Relaxed structures: ScGaAlN3

Biaxial strain was applied to ScGaAlN3 in the (0001) plane. Positive strain is tensile. The atoms and the rest of the lattice relaxed, so that the only stress is the imposed one.

ScGaAlN3 (P3m1), relaxed in TM (VASP):
{"group": "P3m1", "cell": {"a": 3.029, "c": 7.343}, "sites": [["Al", "1b", "1/3", "2/3", 0.1621], ["Ga", "1c", "2/3", "1/3", 0.8389], ["N", "1a", 0, 0, 0.0092], ["N", "1b", "1/3", "2/3", 0.6773], ["N", "1c", "2/3", "1/3", 0.3154], ["Sc", "1a", 0, 0, 0.4971]]}

ScGaAlN3 (P3m1), relaxed in vdW-DF-C09 (SIESTA):
{"group": "P3m1", "cell": {"a": 3.039, "c": 7.352}, "sites": [["Al", "1b", "1/3", "2/3", 0.1633], ["Ga", "1c", "2/3", "1/3", 0.8373], ["N", "1a", 0, 0, 0.0086], ["N", "1b", "1/3", "2/3", 0.6744], ["N", "1c", "2/3", "1/3", 0.319], ["Sc", "1a", 0, 0, 0.4975]]}

ScGaAlN3 (P3m1), -1.5% biaxial strain in the (0001) plane, relaxed in r2SCAN (VASP):
{"group": "P3m1", "cell": {"a": 2.981, "c": 7.384}, "sites": [["Al", "1b", "1/3", "2/3", 0.1619], ["Ga", "1c", "2/3", "1/3", 0.8391], ["N", "1a", 0, 0, 0.0084], ["N", "1b", "1/3", "2/3", 0.678], ["N", "1c", "2/3", "1/3", 0.3153], ["Sc", "1a", 0, 0, 0.4973]]}

ScGaAlN3 (P3m1), -1.5% biaxial strain in the (0001) plane, relaxed in PBEsol (Quantum ESPRESSO):
{"group": "P3m1", "cell": {"a": 2.976, "c": 7.356}, "sites": [["Al", "1b", "1/3", "2/3", 0.1628], ["Ga", "1c", "2/3", "1/3", 0.8378], ["N", "1a", 0, 0, 0.0081], ["N", "1b", "1/3", "2/3", 0.6763], ["N", "1c", "2/3", "1/3", 0.3174], ["Sc", "1a", 0, 0, 0.4975]]}

ScGaAlN3 (P3m1), -1.5% biaxial strain in the (0001) plane, relaxed in TM (VASP):
{"group": "P3m1", "cell": {"a": 2.984, "c": 7.389}, "sites": [["Al", "1b", "1/3", "2/3", 0.1621], ["Ga", "1c", "2/3", "1/3", 0.8391], ["N", "1a", 0, 0, 0.0093], ["N", "1b", "1/3", "2/3", 0.6776], ["N", "1c", "2/3", "1/3", 0.3148], ["Sc", "1a", 0, 0, 0.4972]]}

ScGaAlN3 (P3m1), -1.5% biaxial strain in the (0001) plane, relaxed in vdW-DF-C09 (SIESTA):
{"group": "P3m1", "cell": {"a": 2.993, "c": 7.393}, "sites": [["Al", "1b", "1/3", "2/3", 0.1631], ["Ga", "1c", "2/3", "1/3", 0.8378], ["N", "1a", 0, 0, 0.0086], ["N", "1b", "1/3", "2/3", 0.6749], ["N", "1c", "2/3", "1/3", 0.3183], ["Sc", "1a", 0, 0, 0.4973]]}

ScGaAlN3 (P3m1), -0.75% biaxial strain in the (0001) plane, relaxed in r2SCAN (VASP):
{"group": "P3m1", "cell": {"a": 3.004, "c": 7.365}, "sites": [["Al", "1b", "1/3", "2/3", 0.1619], ["Ga", "1c", "2/3", "1/3", 0.8389], ["N", "1a", 0, 0, 0.0084], ["N", "1b", "1/3", "2/3", 0.6779], ["N", "1c", "2/3", "1/3", 0.3156], ["Sc", "1a", 0, 0, 0.4974]]}

ScGaAlN3 (P3m1), -0.75% biaxial strain in the (0001) plane, relaxed in PBEsol (Quantum ESPRESSO):
{"group": "P3m1", "cell": {"a": 2.999, "c": 7.335}, "sites": [["Al", "1b", "1/3", "2/3", 0.1629], ["Ga", "1c", "2/3", "1/3", 0.8376], ["N", "1a", 0, 0, 0.0081], ["N", "1b", "1/3", "2/3", 0.6761], ["N", "1c", "2/3", "1/3", 0.3178], ["Sc", "1a", 0, 0, 0.4975]]}

ScGaAlN3 (P3m1), -0.75% biaxial strain in the (0001) plane, relaxed in TM (VASP):
{"group": "P3m1", "cell": {"a": 3.006, "c": 7.366}, "sites": [["Al", "1b", "1/3", "2/3", 0.1621], ["Ga", "1c", "2/3", "1/3", 0.839], ["N", "1a", 0, 0, 0.0092], ["N", "1b", "1/3", "2/3", 0.6775], ["N", "1c", "2/3", "1/3", 0.3151], ["Sc", "1a", 0, 0, 0.4971]]}

ScGaAlN3 (P3m1), -0.75% biaxial strain in the (0001) plane, relaxed in vdW-DF-C09 (SIESTA):
{"group": "P3m1", "cell": {"a": 3.016, "c": 7.372}, "sites": [["Al", "1b", "1/3", "2/3", 0.1632], ["Ga", "1c", "2/3", "1/3", 0.8376], ["N", "1a", 0, 0, 0.0085], ["N", "1b", "1/3", "2/3", 0.6746], ["N", "1c", "2/3", "1/3", 0.3186], ["Sc", "1a", 0, 0, 0.4974]]}

ScGaAlN3 (P3m1), +0.75% biaxial strain in the (0001) plane, relaxed in r2SCAN (VASP):
{"group": "P3m1", "cell": {"a": 3.049, "c": 7.328}, "sites": [["Al", "1b", "1/3", "2/3", 0.162], ["Ga", "1c", "2/3", "1/3", 0.8383], ["N", "1a", 0, 0, 0.0084], ["N", "1b", "1/3", "2/3", 0.6775], ["N", "1c", "2/3", "1/3", 0.3164], ["Sc", "1a", 0, 0, 0.4974]]}

ScGaAlN3 (P3m1), +0.75% biaxial strain in the (0001) plane, relaxed in PBEsol (Quantum ESPRESSO):
{"group": "P3m1", "cell": {"a": 3.044, "c": 7.294}, "sites": [["Al", "1b", "1/3", "2/3", 0.163], ["Ga", "1c", "2/3", "1/3", 0.8371], ["N", "1a", 0, 0, 0.008], ["N", "1b", "1/3", "2/3", 0.6757], ["N", "1c", "2/3", "1/3", 0.3185], ["Sc", "1a", 0, 0, 0.4977]]}

ScGaAlN3 (P3m1), +0.75% biaxial strain in the (0001) plane, relaxed in TM (VASP):
{"group": "P3m1", "cell": {"a": 3.052, "c": 7.327}, "sites": [["Al", "1b", "1/3", "2/3", 0.162], ["Ga", "1c", "2/3", "1/3", 0.8378], ["N", "1a", 0, 0, 0.0098], ["N", "1b", "1/3", "2/3", 0.6774], ["N", "1c", "2/3", "1/3", 0.3163], ["Sc", "1a", 0, 0, 0.4967]]}

ScGaAlN3 (P3m1), +0.75% biaxial strain in the (0001) plane, relaxed in vdW-DF-C09 (SIESTA):
{"group": "P3m1", "cell": {"a": 3.062, "c": 7.333}, "sites": [["Al", "1b", "1/3", "2/3", 0.1633], ["Ga", "1c", "2/3", "1/3", 0.8371], ["N", "1a", 0, 0, 0.0085], ["N", "1b", "1/3", "2/3", 0.6741], ["N", "1c", "2/3", "1/3", 0.3194], ["Sc", "1a", 0, 0, 0.4975]]}

ScGaAlN3 (P3m1), +1.5% biaxial strain in the (0001) plane, relaxed in r2SCAN (VASP):
{"group": "P3m1", "cell": {"a": 3.072, "c": 7.309}, "sites": [["Al", "1b", "1/3", "2/3", 0.162], ["Ga", "1c", "2/3", "1/3", 0.838], ["N", "1a", 0, 0, 0.0084], ["N", "1b", "1/3", "2/3", 0.6773], ["N", "1c", "2/3", "1/3", 0.3168], ["Sc", "1a", 0, 0, 0.4975]]}

ScGaAlN3 (P3m1), +1.5% biaxial strain in the (0001) plane, relaxed in PBEsol (Quantum ESPRESSO):
{"group": "P3m1", "cell": {"a": 3.067, "c": 7.274}, "sites": [["Al", "1b", "1/3", "2/3", 0.163], ["Ga", "1c", "2/3", "1/3", 0.8369], ["N", "1a", 0, 0, 0.008], ["N", "1b", "1/3", "2/3", 0.6754], ["N", "1c", "2/3", "1/3", 0.3189], ["Sc", "1a", 0, 0, 0.4977]]}

ScGaAlN3 (P3m1), +1.5% biaxial strain in the (0001) plane, relaxed in TM (VASP):
{"group": "P3m1", "cell": {"a": 3.075, "c": 7.306}, "sites": [["Al", "1b", "1/3", "2/3", 0.1621], ["Ga", "1c", "2/3", "1/3", 0.8382], ["N", "1a", 0, 0, 0.0094], ["N", "1b", "1/3", "2/3", 0.6771], ["N", "1c", "2/3", "1/3", 0.3162], ["Sc", "1a", 0, 0, 0.497]]}

ScGaAlN3 (P3m1), +1.5% biaxial strain in the (0001) plane, relaxed in vdW-DF-C09 (SIESTA):
{"group": "P3m1", "cell": {"a": 3.084, "c": 7.313}, "sites": [["Al", "1b", "1/3", "2/3", 0.1633], ["Ga", "1c", "2/3", "1/3", 0.8368], ["N", "1a", 0, 0, 0.0086], ["N", "1b", "1/3", "2/3", 0.6739], ["N", "1c", "2/3", "1/3", 0.3198], ["Sc", "1a", 0, 0, 0.4975]]}

ScGaAlN3 (P3m1), +1.5% biaxial strain in the (0001) plane, other dimensions held, relaxed in r2SCAN (VASP):
{"group": "P3m1", "cell": {"a": 3.072, "c": 7.347}, "sites": [["Al", "1b", "1/3", "2/3", 0.162], ["Ga", "1c", "2/3", "1/3", 0.838], ["N", "1a", 0, 0, 0.0084], ["N", "1b", "1/3", "2/3", 0.6773], ["N", "1c", "2/3", "1/3", 0.3168], ["Sc", "1a", 0, 0, 0.4974]]}

ScGaAlN3 (P3m1), +1.5% biaxial strain in the (0001) plane, other dimensions held, relaxed in PBEsol (Quantum ESPRESSO):
{"group": "P3m1", "cell": {"a": 3.067, "c": 7.314}, "sites": [["Al", "1b", "1/3", "2/3", 0.163], ["Ga", "1c", "2/3", "1/3", 0.8369], ["N", "1a", 0, 0, 0.0081], ["N", "1b", "1/3", "2/3", 0.6754], ["N", "1c", "2/3", "1/3", 0.3189], ["Sc", "1a", 0, 0, 0.4977]]}

ScGaAlN3 (P3m1), +1.5% biaxial strain in the (0001) plane, other dimensions held, relaxed in TM (VASP):
{"group": "P3m1", "cell": {"a": 3.075, "c": 7.343}, "sites": [["Al", "1b", "1/3", "2/3", 0.162], ["Ga", "1c", "2/3", "1/3", 0.838], ["N", "1a", 0, 0, 0.0096], ["N", "1b", "1/3", "2/3", 0.6771], ["N", "1c", "2/3", "1/3", 0.3164], ["Sc", "1a", 0, 0, 0.4969]]}

ScGaAlN3 (P3m1), +1.5% biaxial strain in the (0001) plane, other dimensions held, relaxed in vdW-DF-C09 (SIESTA):
{"group": "P3m1", "cell": {"a": 3.084, "c": 7.352}, "sites": [["Al", "1b", "1/3", "2/3", 0.1633], ["Ga", "1c", "2/3", "1/3", 0.8368], ["N", "1a", 0, 0, 0.0086], ["N", "1b", "1/3", "2/3", 0.6739], ["N", "1c", "2/3", "1/3", 0.3198], ["Sc", "1a", 0, 0, 0.4975]]}
